Relaxed structures: ZnGeN2

In ZnGeN2, every Ge atom was replaced by Si or Sn. Each began in the structure of ZnGeN2, and the atoms and the lattice relaxed within its symmetry.

ZnGeN2 (R3m), relaxed in LDA (VASP):
{"group": "R3m", "cell": {"a": 3.157, "c": 15.6}, "sites": [["Ge", "3a", 0, 0, 0.0063], ["N", "3a", 0, 0, 0.1198], ["N", "3a", 0, 0, 0.6277], ["Zn", "3a", 0, 0, 0.4961]]}

ZnSiN2 (R3m), relaxed in LDA (VASP):
{"group": "R3m", "cell": {"a": 3.039, "c": 15.341}, "sites": [["N", "3a", 0, 0, 0.1139], ["N", "3a", 0, 0, 0.6322], ["Si", "3a", 0, 0, 0.0065], ["Zn", "3a", 0, 0, 0.4975]]}

ZnSnN2 (R3m), relaxed in LDA (VASP):
{"group": "R3m", "cell": {"a": 3.355, "c": 16.213}, "sites": [["N", "3a", 0, 0, 0.3782], ["N", "3a", 0, 0, 0.8714], ["Sn", "3a", 0, 0, 0.9952], ["Zn", "3a", 0, 0, 0.5053]]}

ZnSiN2 (R3m), held on the lattice of ZnGeN2, relaxed in LDA (VASP):
{"group": "R3m", "cell": {"a": 3.157, "c": 15.6}, "sites": [["N", "3a", 0, 0, 0.1145], ["N", "3a", 0, 0, 0.6336], ["Si", "3a", 0, 0, 0.0073], ["Zn", "3a", 0, 0, 0.4946]]}
